Computed properties of Na3LuBrCl5 (P1)

This crystal was modelled from Rb3LaCl6 (R-3) by replacing La by Lu, then replacing 16.7% of the Cl by Br in an ordered pattern, then replacing Rb by Na.

How was it computed?
r2SCAN: meta-GGA DFT (our DFT code), gave the structure
HSE06: hybrid DFT (our DFT code), relaxed for itself
PBEsol: plane-wave DFT (our DFT code), relaxed for itself

Computing times, on virtual CPUs of a shared AMD EPYC server
Method | k-points | One run
r2SCAN (our DFT code) | 4×4×4 | 96 s on 1 CPU
PBEsol (our DFT code) | 4×4×4 | 66 s on 1 CPU
r2SCAN+D3(BJ)-ATM+SOC (our DFT code) | 4×4×4 | 2.6 min on 2 CPUs
HLE17 (VASP) | 4×4×4 | not given
HSE06 (our DFT code) | 2×2×2 | 46 s on 1 CPU
HISS (our DFT code) | 2×2×2 | 54 s on 1 CPU
One run is the wall time to compute the 10-atom cell from scratch, at fixed geometry with those k-points, plus any analysis of its bands, orbitals and charges, which differs between methods. Semilocal runs correct the energies, forces and stresses of HSE06 (our DFT code) and HISS (our DFT code) for a coarse k-mesh, and a single run's time leaves them out.

The formation energy's elemental references include the Br2 molecule. The HSE06 k-mesh is coarse, which can put its gap about 0.05 eV off.

What does the calculation predict?
Property | Method and value
Band gap (eV) | r2SCAN gives 5.72, HSE06 gives 6.18, PBEsol gives 4.88
Formation energy (eV/atom) | r2SCAN gives −2.242, HSE06 gives −2.106, PBEsol gives −1.989
Volume per atom (Å³) | r2SCAN gives 26.66, HSE06 gives 27.38, PBEsol gives 26.45
Mean static permittivity | r2SCAN gives 6.2, PBEsol gives 6.8

In r2SCAN the gap is direct; the valence edge is mainly Br p and Cl p.

What is known of its stability?
At 0 K, r2SCAN finds no imaginary vibration at the zone centre.

Where are the atoms?
The crystal is triclinic (P1). Its primitive cell in extended XYZ format, in Å:
10
Lattice="3.4688 2.1114 6.1833 -3.5462 2.1362 6.2413 -0.0178 -4.0304 6.1052" pbc="T T T"
Br -1.005 2.118 10.772
Cl 0.896 -1.792 7.683
Cl -1.21 -1.581 10.845
Cl 1.126 1.786 7.685
Cl 2.019 -0.024 10.836
Cl -2.092 0.176 7.686
Na 0.013 -3.986 6.183
Na -0.12 0.073 5.597
Na -0.058 0.116 12.959
Lu -0.015 0.061 9.243